Relaxed structures: ZrTaB4

One point defect at a time was put into ZrTaB4: Ta vacancy; O interstitial. The perfect cell has 24 atoms. Its lattice was held, and the atoms relaxed.

ZrTaB4 (P6/mmm), relaxed in PBEsol (GPAW):
{"group": "P6/mmm", "cell": {"a": 3.118, "c": 6.773}, "sites": [["B", "4h", "1/3", "2/3", 0.2413], ["Ta", "1a", 0, 0, 0], ["Zr", "1b", 0, 0, 0.5]]}

A neutral Ta vacancy in ZrTaB4 (P6/mmm), 24-atom cell, relaxed in PBEsol (GPAW):
{"group": "P6/mmm", "cell": {"a": 6.236, "c": 6.773}, "sites": [["B", "4h", "1/3", "2/3", 0.2434], ["B", "12o", 0.165, 0.33, 0.2352], ["Ta", "3f", 0, 0.5, 0], ["Zr", "1b", 0, 0, 0.5], ["Zr", "3g", 0, 0.5, 0.5]]}

A neutral O interstitial in ZrTaB4 (P6/mmm), 24-atom cell, relaxed in PBEsol (GPAW):
{"group": "P3m1", "cell": {"a": 6.236, "c": 6.773}, "sites": [["B", "1a", 0, 0, 0.2496], ["B", "1a", 0, 0, 0.768], ["B", "1c", "2/3", "1/3", 0.2121], ["B", "1c", "2/3", "1/3", 0.7779], ["B", "3d", 0.0186, 0.5093, 0.2245], ["B", "3d", 0.1662, 0.3324, 0.7651], ["B", "3d", 0.1672, 0.3343, 0.2452], ["B", "3d", 0.5013, 0.0025, 0.7639], ["O", "1c", "2/3", "1/3", 0.4189], ["Ta", "1b", "1/3", "2/3", 0.9994], ["Ta", "3d", 0.3298, 0.1649, 0.0051], ["Zr", "1b", "1/3", "2/3", 0.5066], ["Zr", "3d", 0.3177, 0.1589, 0.5187]]}
